Relaxed structures: Cu4In4Se7S

In Cu4In4Se7S, every In atom was replaced by Al, Sc or Lu. Each began in the structure of Cu4In4Se7S, and the atoms and the lattice relaxed within its symmetry.

Cu4Al4Se7S (Imm2), relaxed in PBEsol (GPAW):
{"group": "Imm2", "cell": {"a": 7.75, "b": 7.785, "c": 11.115}, "sites": [["Al", "4c", 0.2458, 0, 0.247], ["Al", "4c", 0.2497, 0.5, 0.2492], ["Cu", "4d", 0, 0.2351, 0.0085], ["Cu", "4d", 0, 0.2499, 0.4974], ["S", "2a", 0, 0, 0.1282], ["Se", "2a", 0, 0, 0.6204], ["Se", "2b", 0, 0.5, 0.1196], ["Se", "2b", 0, 0.5, 0.6199], ["Se", "8e", 0.247, 0.2503, 0.877]]}

Cu4Sc4Se7S (Imm2), relaxed in PBEsol (GPAW):
{"group": "Imm2", "cell": {"a": 8.16, "b": 8.188, "c": 11.094}, "sites": [["Cu", "4c", 0.2393, 0.5, 0.7626], ["Cu", "4c", 0.2492, 0.5, 0.2428], ["S", "2b", 0, 0.5, 0.8659], ["Sc", "4d", 0, 0.2514, 0.502], ["Sc", "4d", 0, 0.2557, 0.9929], ["Se", "2a", 0, 0, 0.3663], ["Se", "2a", 0, 0, 0.86], ["Se", "2b", 0, 0.5, 0.3625], ["Se", "8e", 0.2457, 0.2433, 0.1362]]}

Cu4Lu4Se7S (Imm2), relaxed in PBEsol (GPAW):
{"group": "Imm2", "cell": {"a": 8.377, "b": 8.415, "c": 11.189}, "sites": [["Cu", "4c", 0.2391, 0.5, 0.7638], ["Cu", "4c", 0.2483, 0.5, 0.2416], ["Lu", "4d", 0, 0.2514, 0.5022], ["Lu", "4d", 0, 0.2543, 0.9925], ["S", "2b", 0, 0.5, 0.861], ["Se", "2a", 0, 0, 0.3609], ["Se", "2a", 0, 0, 0.8525], ["Se", "2b", 0, 0.5, 0.3569], ["Se", "8e", 0.2454, 0.2432, 0.1421]]}

Cu4Sc4Se7S (Imm2), held on the lattice of Cu4In4Se7S, relaxed in r2SCAN (VASP):
{"group": "Imm2", "cell": {"a": 8.192, "b": 8.203, "c": 11.494}, "sites": [["Cu", "4d", 0, 0.2505, 0.5049], ["Cu", "4d", 0, 0.2624, 0.9888], ["S", "2b", 0, 0.5, 0.8827], ["Sc", "4c", 0.2447, 0.5, 0.7555], ["Sc", "4c", 0.2491, 0.5, 0.249], ["Se", "2a", 0, 0, 0.3878], ["Se", "2a", 0, 0, 0.8844], ["Se", "2b", 0, 0.5, 0.3864], ["Se", "8e", 0.2451, 0.2472, 0.1155]]}

Cu4Sc4Se7S (Imm2), held on the lattice of Cu4In4Se7S, relaxed in PBEsol (GPAW):
{"group": "Imm2", "cell": {"a": 8.144, "b": 8.153, "c": 11.414}, "sites": [["Cu", "4d", 0, 0.2507, 0.506], ["Cu", "4d", 0, 0.2615, 0.988], ["S", "2b", 0, 0.5, 0.8834], ["Sc", "4c", 0.2444, 0.5, 0.7561], ["Sc", "4c", 0.2488, 0.5, 0.2484], ["Se", "2a", 0, 0, 0.389], ["Se", "2a", 0, 0, 0.8842], ["Se", "2b", 0, 0.5, 0.3871], ["Se", "8e", 0.2439, 0.2464, 0.1148]]}
